Monoclinic Sc2InGaSi4O14 from first principles

This crystal was built from ScInSi2O7 (C2; itself made from In2Si2O7 by substitution) by replacing 50% of the In by Ga in an ordered pattern.

How was it computed?
VASP relaxed the cell in PBEsol, with PBE PAW potentials (O, Si, Sc_sv, Ga_d, In_d), a 520 eV cutoff, Gaussian smearing of 0.02 eV. That geometry also served for the hybrid HSEsol (VASP). A copy was also relaxed with the machine-learned potential SevenNet-l3i5.

Computing times, on virtual CPUs of a shared server
Method | k-points | One run
PBEsol (VASP) | 4×3×3 | 3.3 min on 2 CPUs
r2SCAN (VASP) | 4×3×3 | 3.9 min on 4 CPUs
HSEsol (VASP) | 2×2×2 | 7.5 min on 8 CPUs
SevenNet-l3i5 | n/a | 1.7 s on 1 CPU
One run is the wall time to compute the 22-atom cell from scratch, at fixed geometry with those k-points, plus any analysis of its bands, orbitals and charges, which differs between methods.

What does the calculation predict?
Property | PBEsol | HSEsol | SevenNet-l3i5
Band gap (eV) | 3.85 | 5.66 | n/a
Formation energy (eV/atom) | −2.816 | n/a | −2.701
Volume per atom (Å³) | 11.35 | n/a | 11.67
Bulk modulus (GPa) | n/a | n/a | 153

In PBEsol the gap is direct in this ordered cell; the valence edge is mainly O p.

What is known of its stability?
At 0 K, SevenNet-l3i5 finds no imaginary vibration at the zone centre. Its PBEsol energy of mixing from ScInSi2O7 and ScGaSi2O7 in the C2 structure is +7 meV/atom.

Where are the atoms?
data_Sc2InGaSi4O14
_symmetry_space_group_name_H-M 'C2'
_symmetry_Int_Tables_number 5
_cell_length_a 10.171
_cell_length_b 8.445
_cell_length_c 6.457
_cell_angle_alpha 90
_cell_angle_beta 115.78
_cell_angle_gamma 90
loop_
_atom_site_label
_atom_site_fract_x
_atom_site_fract_y
_atom_site_fract_z
O1 0.107 0.3438 0.3763
O2 0.3972 0.3379 0.1533
O3 0.1078 0.1606 0.8648
O4 0.3913 0.1628 0.6074
O5 0.2351 0.9807 0.2329
O6 0.3619 0.4991 0.4658
O7 0.1398 0.511 0.0383
Si1 0.2994 0.4976 0.0358
Si2 0.2924 0.0009 0.5087
Sc1 0 0.1914 0.5
Sc2 0 0.6976 0
Ga1 0 0.8117 0.5
In1 0 0.3107 0